Orthorhombic Pb3Si5 from first principles

This crystal was modelled from Pb3Sn5 (C222; itself made from Sn by substitution) by replacing Sn by Si.

r2SCAN: meta-GGA DFT (VASP), gave the structure
PBEsol: plane-wave DFT (VASP), relaxed for itself
SevenNet-l3i5: machine-learned potential, relaxed for itself

Computing times, on virtual CPUs of a shared server
Method | k-points | Work | Runs | Total CPU time
r2SCAN (VASP) | 13×13×2 or 14×14×3 | 5 cells of 8 atoms, relaxed | 37 | 21 h
PBEsol (VASP) | 13×13×2 or 14×14×3 | 5 cells of 8 atoms, relaxed | 39 | 8 h
MS2 (VASP) | 13×13×2 or 14×14×3 | 5 cells of 8 atoms, fixed geometry | 19 | 7 h
This crystal was computed as one of a series. A total includes any relaxation, mostly from another method's geometry, and further runs for band edges, spin states, other properties or references, whose cells and meshes can differ.

An atom moved by 0.8 Å as the cell relaxed, so its bonds may not be those that it was built with. The cell's proportions changed by 24% as it relaxed. A machine-learned potential finds that this structure, once disturbed, distorts and gains at least 73 meV per atom. The density of states is a broadened average over interpolated bands, and can be 20% or more from the value at the Fermi level itself.

The crystal is orthorhombic (C222). Its primitive cell in JSON:
{"lattice_angstrom": [[1.5739, -3.339, 0.0], [1.5739, 3.339, 0.0], [0.0, 0.0, 16.8333]], "species": ["Si", "Si", "Si", "Si", "Si", "Pb", "Pb", "Pb"], "fractional": [[0.0, 0.5, 0.0966], [0.0, 0.0, 0.0], [0.5, 0.5, 0.1869], [0.5, 0.0, 0.9034], [0.5, 0.5, 0.8131], [0.5, 0.0, 0.3224], [0.0, 0.5, 0.6776], [0.0, 0.0, 0.5]]}

Property | Method and value
Formation energy (eV/atom) | r2SCAN gives 0.419, PBEsol gives 0.284, SevenNet-l3i5 gives 0.326
Volume per atom (Å³) | r2SCAN gives 22.12, PBEsol gives 21.37, SevenNet-l3i5 gives 22.54
Density of states at E_F (states/eV per atom) | r2SCAN gives 0.44, PBEsol gives 0.43

It has no band gap in r2SCAN, and the states at the Fermi level are mainly Pb p and Si p.

At 0 K, SevenNet-l3i5 finds it unstable, with imaginary vibration at the zone centre (down to 70i cm⁻¹). In r2SCAN it is unstable against its elements.